Relaxed structures: ZnSnO3

Films of ZnSnO3 with (001) faces were cut to different thicknesses. Each has the bulk's composition, and bare surfaces. Indices refer to the conventional cell of the ordered crystal (C2/m). The in-plane lattice was held at the bulk's, and all atoms relaxed.

The (001) surface of ZnSnO3 (C2/m), 7.6 Å film, relaxed in PBE:
10
Lattice="3.2501 0 0 -1.6251 5.7081 0 0 0 19.3875" pbc="T T F"
O 1.625 3.442 6.279
Sn 0 2.656 7.216
O 1.625 1.384 7.875
O 0 3.714 8.993
Zn 1.625 0.067 9.231
Zn 1.625 3.489 10.157
O 1.625 5.55 10.395
O 1.625 2.172 11.513
Sn 0 0.9 12.171
O 1.625 0.114 13.109

The (001) surface of ZnSnO3 (C2/m), 22.9 Å film, relaxed in PBE:
30
Lattice="3.2501 0 0 -1.6251 5.7081 0 0 0 34.6874" pbc="T T F"
O 1.625 3.477 6.308
Sn 0 2.664 7.224
O 1.625 1.376 7.844
O 0 3.697 9.017
Zn 1.625 0.062 9.202
Zn 1.625 3.514 10.185
O 1.625 5.565 10.363
O 1.625 2.111 11.474
Sn 0 0.941 12.135
O 0 5.506 12.892
O 0 1.615 14.15
Sn 1.625 0.468 14.905
O 1.625 5.001 15.552
O 1.625 1.541 16.685
Zn 1.625 3.6 16.84
Zn 0 1.36 17.848
O 0 3.419 18.003
O 1.625 5.667 19.135
Sn 0 4.492 19.783
O 1.625 3.345 20.537
O 0 5.162 21.796
Sn 1.625 4.019 22.552
O 0 2.849 23.213
O 1.625 5.103 24.324
Zn 0 1.447 24.502
Zn 0 4.898 25.485
O 1.625 1.263 25.67
O 0 3.584 26.843
Sn 1.625 2.296 27.463
O 0 1.483 28.379
